Relaxed structures: LaCoAl6

In LaCoAl6, every Al atom was replaced by Ge, Sn or Pb. Each began in the structure of LaCoAl6, and the atoms and the lattice relaxed within its symmetry.

LaCoAl6 (P4/mmm), relaxed in BEEF-vdW (VASP):
{"group": "P4/mmm", "cell": {"a": 4.226, "c": 8.381}, "sites": [["Al", "2h", 0.5, 0.5, 0.1497], ["Al", "4i", 0, 0.5, 0.3431], ["Co", "1b", 0, 0, 0.5], ["La", "1a", 0, 0, 0]]}

LaCoAl6 (P4/mmm), relaxed in r2SCAN+rVV10 (our DFT code):
{"group": "P4/mmm", "cell": {"a": 4.196, "c": 8.363}, "sites": [["Al", "2h", 0.5, 0.5, 0.1495], ["Al", "4i", 0, 0.5, 0.3451], ["Co", "1b", 0, 0, 0.5], ["La", "1a", 0, 0, 0]]}

LaCoGe6 (P4/mmm), unstable to distortion according to a learned potential, relaxed in PBEsol (our DFT code):
{"group": "P4/mmm", "cell": {"a": 4.208, "c": 8.511}, "sites": [["Co", "1b", 0, 0, 0.5], ["Ge", "2h", 0.5, 0.5, 0.1512], ["Ge", "4i", 0, 0.5, 0.3439], ["La", "1a", 0, 0, 0]]}

LaCoGe6 (P4/mmm), unstable to distortion according to a learned potential, relaxed in BEEF-vdW (VASP):
{"group": "P4/mmm", "cell": {"a": 4.296, "c": 8.693}, "sites": [["Co", "1b", 0, 0, 0.5], ["Ge", "2h", 0.5, 0.5, 0.1501], ["Ge", "4i", 0, 0.5, 0.3435], ["La", "1a", 0, 0, 0]]}

LaCoGe6 (P4/mmm), unstable to distortion according to a learned potential, relaxed in r2SCAN+rVV10 (our DFT code):
{"group": "P4/mmm", "cell": {"a": 4.219, "c": 8.551}, "sites": [["Co", "1b", 0, 0, 0.5], ["Ge", "2h", 0.5, 0.5, 0.1543], ["Ge", "4i", 0, 0.5, 0.3453], ["La", "1a", 0, 0, 0]]}

LaCoGe6 (P4/mmm), unstable to distortion according to a learned potential, relaxed in HSE06 (our DFT code):
{"group": "P4/mmm", "cell": {"a": 4.179, "c": 8.828}, "sites": [["Co", "1b", 0, 0, 0.5], ["Ge", "2h", 0.5, 0.5, 0.1577], ["Ge", "4i", 0, 0.5, 0.3481], ["La", "1a", 0, 0, 0]]}

LaCoSn6 (P4/mmm), unstable to distortion according to a learned potential, relaxed in PBEsol (our DFT code):
{"group": "P4/mmm", "cell": {"a": 4.44, "c": 10.391}, "sites": [["Co", "1b", 0, 0, 0.5], ["La", "1a", 0, 0, 0], ["Sn", "2h", 0.5, 0.5, 0.1419], ["Sn", "4i", 0, 0.5, 0.3536]]}

LaCoSn6 (P4/mmm), unstable to distortion according to a learned potential, relaxed in BEEF-vdW (VASP):
{"group": "P4/mmm", "cell": {"a": 4.528, "c": 10.731}, "sites": [["Co", "1b", 0, 0, 0.5], ["La", "1a", 0, 0, 0], ["Sn", "2h", 0.5, 0.5, 0.1408], ["Sn", "4i", 0, 0.5, 0.3544]]}

LaCoSn6 (P4/mmm), unstable to distortion according to a learned potential, relaxed in r2SCAN+rVV10 (our DFT code):
{"group": "P4/mmm", "cell": {"a": 4.445, "c": 10.479}, "sites": [["Co", "1b", 0, 0, 0.5], ["La", "1a", 0, 0, 0], ["Sn", "2h", 0.5, 0.5, 0.1422], ["Sn", "4i", 0, 0.5, 0.3543]]}

LaCoSn6 (P4/mmm), unstable to distortion according to a learned potential, relaxed in HSE06 (our DFT code):
{"group": "P4/mmm", "cell": {"a": 4.434, "c": 10.618}, "sites": [["Co", "1b", 0, 0, 0.5], ["La", "1a", 0, 0, 0], ["Sn", "2h", 0.5, 0.5, 0.1409], ["Sn", "4i", 0, 0.5, 0.3559]]}

LaCoPb6 (P4/mmm), unstable to distortion according to a learned potential, relaxed in PBEsol (our DFT code):
{"group": "P4/mmm", "cell": {"a": 4.593, "c": 10.87}, "sites": [["Co", "1b", 0, 0, 0.5], ["La", "1a", 0, 0, 0], ["Pb", "2h", 0.5, 0.5, 0.139], ["Pb", "4i", 0, 0.5, 0.3536]]}

LaCoPb6 (P4/mmm), unstable to distortion according to a learned potential, relaxed in BEEF-vdW (VASP):
{"group": "P4/mmm", "cell": {"a": 4.724, "c": 11.222}, "sites": [["Co", "1b", 0, 0, 0.5], ["La", "1a", 0, 0, 0], ["Pb", "2h", 0.5, 0.5, 0.138], ["Pb", "4i", 0, 0.5, 0.3539]]}

LaCoPb6 (P4/mmm), unstable to distortion according to a learned potential, relaxed in r2SCAN+rVV10 (our DFT code):
{"group": "P4/mmm", "cell": {"a": 4.609, "c": 10.899}, "sites": [["Co", "1b", 0, 0, 0.5], ["La", "1a", 0, 0, 0], ["Pb", "2h", 0.5, 0.5, 0.1389], ["Pb", "4i", 0, 0.5, 0.354]]}

LaCoPb6 (P4/mmm), unstable to distortion according to a learned potential, relaxed in HSE06 (our DFT code):
{"group": "P4/mmm", "cell": {"a": 4.629, "c": 10.92}, "sites": [["Co", "1b", 0, 0, 0.5], ["La", "1a", 0, 0, 0], ["Pb", "2h", 0.5, 0.5, 0.1391], ["Pb", "4i", 0, 0.5, 0.3545]]}
